Relaxed structures: TaNbC2

Films of TaNbC2 with (11-20) faces were cut to different thicknesses. Each has the bulk's composition, and bare surfaces. The in-plane lattice was held at the bulk's, and all atoms relaxed.

The (11-20) surface of TaNbC2 (P-6m2), 4.5 Å film, relaxed in PBE (CP2K):
12
Lattice="5.7368 0 0 0 5.2788 0 0 0 16.0255" pbc="T T F"
Nb 0 4.552 6.596
Ta 2.868 4.555 6.629
C 1.437 0.741 6.712
C 4.3 0.741 6.712
Nb 0 1.732 8.013
Ta 2.868 1.732 8.013
C 1.447 3.515 8.013
C 4.29 3.515 8.013
C 1.437 0.741 9.313
C 4.3 0.741 9.313
Nb 0 4.552 9.429
Ta 2.868 4.555 9.397

The (11-20) surface of TaNbC2 (P-6m2), 6.1 Å film, relaxed in PBEsol (GPAW):
16
Lattice="5.7103 0 0 0 5.2402 0 0 0 17.5382" pbc="T T F"
Nb 0 4.538 6.562
Ta 2.855 4.517 6.634
C 1.418 0.722 6.803
C 4.292 0.722 6.803
C 1.424 3.494 7.947
C 4.286 3.494 7.947
Nb 0 1.736 8.043
Ta 2.855 1.74 8.024
Nb 0 4.356 9.495
Ta 2.855 4.36 9.514
C 1.424 0.874 9.591
C 4.286 0.874 9.591
C 1.418 3.342 10.735
C 4.292 3.342 10.735
Ta 2.855 1.897 10.904
Nb 0 1.917 10.977

The (11-20) surface of TaNbC2 (P-6m2), 9.1 Å film, relaxed in PBE (CP2K):
24
Lattice="5.7368 0 0 0 5.2788 0 0 0 20.5637" pbc="T T F"
Nb 0 4.597 6.523
Ta 2.868 4.557 6.643
C 1.436 0.744 6.724
C 4.301 0.744 6.724
C 1.437 3.51 7.932
C 4.3 3.51 7.932
Nb 0 1.735 7.996
Ta 2.868 1.728 8.005
C 1.441 0.877 9.538
C 4.296 0.877 9.538
Nb 0 4.388 9.483
Ta 2.868 4.404 9.513
C 1.441 3.517 11.026
C 4.296 3.517 11.026
Nb 0 1.748 11.081
Ta 2.868 1.765 11.051
C 1.437 0.87 12.632
C 4.3 0.87 12.632
Nb 0 4.375 12.568
Ta 2.868 4.368 12.559
C 1.436 3.384 13.84
C 4.301 3.384 13.84
Ta 2.868 1.918 13.92
Nb 0 1.958 14.041
